Relaxed structures: Sr6AsN

A uniaxial stress strained Sr6AsN along [100]. Positive strain is tensile. Indices refer to the conventional cell of the ordered crystal (C2/m). The atoms and the rest of the lattice relaxed, so that the only stress is the imposed one.

Sr6AsN (C2/m), relaxed in r2SCAN+D3(BJ)-ATM (our DFT code):
{"group": "C2/m", "cell": {"a": 7.348, "b": 12.834, "c": 6.976, "beta": 107.36}, "sites": [["As", "2a", 0, 0, 0], ["N", "2d", 0, 0.5, 0.5], ["Sr", "4i", 0.2423, 0.5, 0.2849], ["Sr", "8j", 0.2026, 0.3532, 0.7402]]}

Sr6AsN (C2/m), relaxed in HISS (our DFT code):
{"group": "C2/m", "cell": {"a": 7.349, "b": 13.044, "c": 7.037, "beta": 107.18}, "sites": [["As", "2a", 0, 0, 0], ["N", "2d", 0, 0.5, 0.5], ["Sr", "4i", 0.2383, 0.5, 0.2813], ["Sr", "8j", 0.2065, 0.3559, 0.7368]]}

Sr6AsN (C2/m), relaxed in HSE06 (our DFT code):
{"group": "C2/m", "cell": {"a": 7.364, "b": 12.991, "c": 7.036, "beta": 107.23}, "sites": [["As", "2a", 0, 0, 0], ["N", "2d", 0, 0.5, 0.5], ["Sr", "4i", 0.239, 0.5, 0.2817], ["Sr", "8j", 0.2058, 0.3548, 0.7375]]}

Sr6AsN (C2/m), relaxed in LDA (SIESTA):
{"group": "C2/m", "cell": {"a": 7.318, "b": 11.968, "c": 6.677, "beta": 107.04}, "sites": [["As", "2a", 0, 0, 0], ["N", "2d", 0, 0.5, 0.5], ["Sr", "4i", 0.247, 0, 0.6952], ["Sr", "8j", 0.1815, 0.3466, 0.7502]]}

Sr6AsN (C2/m), -1% uniaxial strain along [100], relaxed in r2SCAN (our DFT code):
{"group": "C2/m", "cell": {"a": 7.295, "b": 13.011, "c": 7.048, "beta": 107.16}, "sites": [["As", "2a", 0, 0, 0], ["N", "2d", 0, 0.5, 0.5], ["Sr", "4i", 0.2403, 0.5, 0.2819], ["Sr", "8j", 0.2067, 0.3545, 0.7375]]}

Sr6AsN (C2/m), -1% uniaxial strain along [100], relaxed in PBEsol (our DFT code):
{"group": "C2/m", "cell": {"a": 7.227, "b": 12.668, "c": 6.942, "beta": 107.12}, "sites": [["As", "2a", 0, 0, 0], ["N", "2d", 0, 0.5, 0.5], ["Sr", "4i", 0.2425, 0.5, 0.2851], ["Sr", "8j", 0.2031, 0.3519, 0.7392]]}

Sr6AsN (C2/m), -1% uniaxial strain along [100], relaxed in r2SCAN+D3(BJ)-ATM (our DFT code):
{"group": "C2/m", "cell": {"a": 7.274, "b": 12.876, "c": 7.005, "beta": 107.21}, "sites": [["As", "2a", 0, 0, 0], ["N", "2d", 0, 0.5, 0.5], ["Sr", "4i", 0.2416, 0.5, 0.2835], ["Sr", "8j", 0.205, 0.3532, 0.7387]]}

Sr6AsN (C2/m), -2% uniaxial strain along [100], relaxed in r2SCAN (our DFT code):
{"group": "C2/m", "cell": {"a": 7.222, "b": 13.057, "c": 7.082, "beta": 107.06}, "sites": [["As", "2a", 0, 0, 0], ["N", "2d", 0, 0.5, 0.5], ["Sr", "4i", 0.2394, 0.5, 0.2806], ["Sr", "8j", 0.2095, 0.3545, 0.7357]]}

Sr6AsN (C2/m), -2% uniaxial strain along [100], relaxed in PBEsol (our DFT code):
{"group": "C2/m", "cell": {"a": 7.154, "b": 12.717, "c": 6.976, "beta": 107.02}, "sites": [["As", "2a", 0, 0, 0], ["N", "2d", 0, 0.5, 0.5], ["Sr", "4i", 0.2416, 0.5, 0.2836], ["Sr", "8j", 0.2058, 0.352, 0.7374]]}

Sr6AsN (C2/m), -2% uniaxial strain along [100], relaxed in r2SCAN+D3(BJ)-ATM (our DFT code):
{"group": "C2/m", "cell": {"a": 7.201, "b": 12.923, "c": 7.038, "beta": 107.11}, "sites": [["As", "2a", 0, 0, 0], ["N", "2d", 0, 0.5, 0.5], ["Sr", "4i", 0.2407, 0.5, 0.2821], ["Sr", "8j", 0.2076, 0.3532, 0.7369]]}

Sr6AsN (C2/m), -3% uniaxial strain along [100], relaxed in r2SCAN (our DFT code):
{"group": "C2/m", "cell": {"a": 7.148, "b": 13.108, "c": 7.12, "beta": 106.99}, "sites": [["As", "2a", 0, 0, 0], ["N", "2d", 0, 0.5, 0.5], ["Sr", "4i", 0.2382, 0.5, 0.2791], ["Sr", "8j", 0.2126, 0.3546, 0.7337]]}

Sr6AsN (C2/m), -3% uniaxial strain along [100], relaxed in PBEsol (our DFT code):
{"group": "C2/m", "cell": {"a": 7.081, "b": 12.771, "c": 7.013, "beta": 106.97}, "sites": [["As", "2a", 0, 0, 0], ["N", "2d", 0, 0.5, 0.5], ["Sr", "4i", 0.2404, 0.5, 0.282], ["Sr", "8j", 0.209, 0.352, 0.7354]]}

Sr6AsN (C2/m), -3% uniaxial strain along [100], relaxed in r2SCAN+D3(BJ)-ATM (our DFT code):
{"group": "C2/m", "cell": {"a": 7.127, "b": 12.975, "c": 7.075, "beta": 107.05}, "sites": [["As", "2a", 0, 0, 0], ["N", "2d", 0, 0.5, 0.5], ["Sr", "4i", 0.2395, 0.5, 0.2805], ["Sr", "8j", 0.2107, 0.3533, 0.735]]}

Sr6AsN (C2/m), -3% uniaxial strain along [100], relaxed in HISS (our DFT code):
{"group": "C2/m", "cell": {"a": 7.128, "b": 13.175, "c": 7.131, "beta": 106.86}, "sites": [["As", "2a", 0, 0, 0], ["N", "2d", 0, 0.5, 0.5], ["Sr", "4i", 0.2356, 0.5, 0.2779], ["Sr", "8j", 0.2149, 0.3559, 0.7316]]}

Sr6AsN (C2/m), -3% uniaxial strain along [100], relaxed in HSE06 (our DFT code):
{"group": "C2/m", "cell": {"a": 7.143, "b": 13.125, "c": 7.13, "beta": 106.92}, "sites": [["As", "2a", 0, 0, 0], ["N", "2d", 0, 0.5, 0.5], ["Sr", "4i", 0.2363, 0.5, 0.2783], ["Sr", "8j", 0.2142, 0.3548, 0.7324]]}

Sr6AsN (C2/m), -3% uniaxial strain along [100], relaxed in LDA (SIESTA):
{"group": "C2/m", "cell": {"a": 7.099, "b": 12.099, "c": 6.756, "beta": 106.63}, "sites": [["As", "2a", 0, 0, 0], ["N", "2d", 0, 0.5, 0.5], ["Sr", "4i", 0.2474, 0, 0.7001], ["Sr", "8j", 0.1868, 0.347, 0.7469]]}

Sr6AsN (C2/m), -3% uniaxial strain along [100], other dimensions held, relaxed in r2SCAN (our DFT code):
{"group": "C2/m", "cell": {"a": 7.148, "b": 12.969, "c": 7.001, "beta": 106.83}, "sites": [["As", "2a", 0, 0, 0], ["N", "2d", 0, 0.5, 0.5], ["Sr", "4i", 0.2406, 0.5, 0.2826], ["Sr", "8j", 0.2083, 0.3532, 0.7375]]}

Sr6AsN (C2/m), -3% uniaxial strain along [100], other dimensions held, relaxed in PBEsol (our DFT code):
{"group": "C2/m", "cell": {"a": 7.081, "b": 12.627, "c": 6.895, "beta": 106.77}, "sites": [["As", "2a", 0, 0, 0], ["N", "2d", 0, 0.5, 0.5], ["Sr", "4i", 0.2431, 0.5, 0.2857], ["Sr", "8j", 0.2044, 0.3506, 0.7393]]}

Sr6AsN (C2/m), -3% uniaxial strain along [100], other dimensions held, relaxed in r2SCAN+D3(BJ)-ATM (our DFT code):
{"group": "C2/m", "cell": {"a": 7.127, "b": 12.837, "c": 6.957, "beta": 106.88}, "sites": [["As", "2a", 0, 0, 0], ["N", "2d", 0, 0.5, 0.5], ["Sr", "4i", 0.242, 0.5, 0.2842], ["Sr", "8j", 0.2065, 0.3519, 0.7387]]}
